Relaxed structures: GeSi3

In GeSi3, every Ge atom was replaced by C or Sn. Each began in the structure of GeSi3, and the atoms and the lattice relaxed within its symmetry.

GeSi3 (Fmm2), relaxed in PBE (VASP):
{"group": "Fmm2", "cell": {"a": 3.905, "b": 9.514, "c": 9.63}, "sites": [["Ge", "4a", 0, 0, 0.1797], ["Si", "4a", 0, 0, 0.8251], ["Si", "8c", 0, 0.18, 0.9976]]}

CSi3 (Fmm2), relaxed in PBE (VASP):
{"group": "Fmm2", "cell": {"a": 3.392, "b": 8.881, "c": 8.312}, "sites": [["C", "4a", 0, 0, 0.8271], ["Si", "4a", 0, 0, 0.2083], ["Si", "8c", 0, 0.164, 0.9823]]}

SnSi3 (Fmm2), relaxed in PBE (VASP):
{"group": "Fmm2", "cell": {"a": 4.05, "b": 9.706, "c": 10.26}, "sites": [["Si", "4a", 0, 0, 0.8365], ["Si", "8c", 0, 0.1837, 0.991], ["Sn", "4a", 0, 0, 0.1816]]}

SnSi3 (Fmm2), held on the lattice of GeSi3, relaxed in PBE (VASP):
{"group": "Fmm2", "cell": {"a": 3.905, "b": 9.514, "c": 9.629}, "sites": [["Si", "4a", 0, 0, 0.8377], ["Si", "8c", 0, 0.1862, 0.9907], ["Sn", "4a", 0, 0, 0.1809]]}
